Crystal record: ScInGaBN4 (P2/m)

ScInGaBN4 was modelled from ScInAl2N4 (P2/m; itself made from ScN by substitution) by replacing 50% of the Al by Ga in an ordered pattern, then replacing Al by B.

We optimised the atoms and lattice with plane-wave PBEsol in VASP, keeping the symmetry. We then ran r2SCAN (GPAW) on the result. For comparison we relaxed it with the machine-learned potential PET-OMat-S.

An atom moved by 0.9 Å as the cell relaxed, so its bonds may not be those that it was built with. The cell's proportions changed by 73% as it relaxed.

Monoclinic, P2/m (No. 10), with a = 5.375 Å, b = 3.407 Å, c = 5.682 Å, β = 101.3°
N 2m (0.183, 0, 0.361), 2n (0.736, 1/2, 0.138)
Ga 1g (1/2, 0, 1/2)
B 1e (1/2, 1/2, 0)
Sc 1f (0, 1/2, 1/2)
In 1a (0, 0, 0)

Sc has 6 N at 2.19 to 2.26 Å; In has 6 N at 2.09 to 2.44 Å.

Property | Method and value
Band gap (eV) | PBEsol gives 1.34, r2SCAN gives 1.78
Formation energy (eV/atom) | PBEsol gives −0.555, PET-OMat-S gives −0.510
Volume per atom (Å³) | PBEsol gives 12.76, PET-OMat-S gives 13.44
Bulk modulus (GPa) | PBEsol gives 114, PET-OMat-S gives 111
Harmonic-mean electron mass (m_e) | PBEsol gives 0.323
Harmonic-mean hole mass (m_e) | PBEsol gives 0.74
Mean electronic permittivity | PBEsol gives 7.12
Shear modulus (GPa) | PBEsol gives 49, PET-OMat-S gives 42
Highest TO phonon at Γ (cm⁻¹) | PBEsol gives 1628, PET-OMat-S gives 1601

In PBEsol the gap is indirect; the valence edge is mainly N p.

At 0 K, PBEsol finds it unstable, with imaginary vibration at the zone centre (down to 92i cm⁻¹).

Computing times, on virtual CPUs of a shared server
Method | k-points | One run
PBEsol (VASP) | 5×8×5 | not given
r2SCAN (GPAW) | 5×8×5 | 4.3 min on 4 CPUs
PET-OMat-S | n/a | under 1 s on 1 CPU
One run is the wall time to compute the 8-atom cell from scratch, at fixed geometry with those k-points, plus any analysis of its bands, orbitals and charges, which differs between methods.